Computed properties of Y2ZrNiCu2Al3 (Amm2)

Y2ZrNiCu2Al3 was built from Y2ScNiCu2Al3 (Amm2) by replacing Sc by Zr.

The geometry is from r2SCAN (500 eV cutoff) under symmetry constraints. Values from the hybrid HSE06 follow a separate relaxation.

Computing times, on virtual CPUs of a shared AMD EPYC server
Method | k-points | One run
r2SCAN | 8×5×5 | 74 s on 1 CPU
r2SCAN+rVV10 | 8×5×5 | 54 s on 1 CPU
HSE12s | 8×5×5 | 81 s on 4 CPUs
HSE06 | 8×5×5 | 2 min on 4 CPUs
One run is the wall time to compute the 9-atom cell from scratch, at fixed geometry with those k-points, plus any analysis of its bands, orbitals and charges, which differs between methods.

The properties listed below are for a state with no moment on Ni. The resistivity is only the part that phonons cause in a perfect, ordered crystal, by the Boltzmann equation with harmonic phonons and no thermal expansion. In tests, half of 74 compounds measured 1.1 to 2 times r2SCAN's value, or 1.2 to 2.1 times PBEsol's, in part from their defects. A quarter measured more, carbides often several times as much, and a few about a third less than was computed. With a mean free path under about 3 nm a real metal's resistivity begins to saturate. That is left out, and may be why PBEsol puts titanium's and vanadium's about 25% high. Vanadium's is 60% high in r2SCAN, which makes its coupling too strong. The mean over directions is the inverse of the mean conductivity, and is near a polycrystal's value. HSE06 tends to make a metal's bands too wide and its moments too large, so a GGA is often nearer to measurement.

{"space_group": "Amm2 (No. 38)", "abc_angstrom": [3.959, 11.955, 6.81], "angles": [90, 90, 90], "sites": [["Al", "2b", 0.5, 0, 0.0308], ["Al", "4e", 0.5, 0.3865, 0.1715], ["Zr", "2a", 0, 0, 0.3876], ["Ni", "2a", 0, 0, 0.7817], ["Cu", "4e", 0.5, 0.1586, 0.297], ["Y", "4d", 0, 0.2944, 0.4985]]}

At 0 K, r2SCAN finds no imaginary vibration in a supercell of 108 atoms.

Property | r2SCAN | HSE06
Formation energy (eV/atom) | −0.529 | −0.532
Volume per atom (Å³) | 17.91 | 18.02
Resistivity from phonons at 300 K (mean over directions), in μΩ cm | 58.6 | n/a

It has no band gap in r2SCAN. It has none in HSE12s or HSE06 either.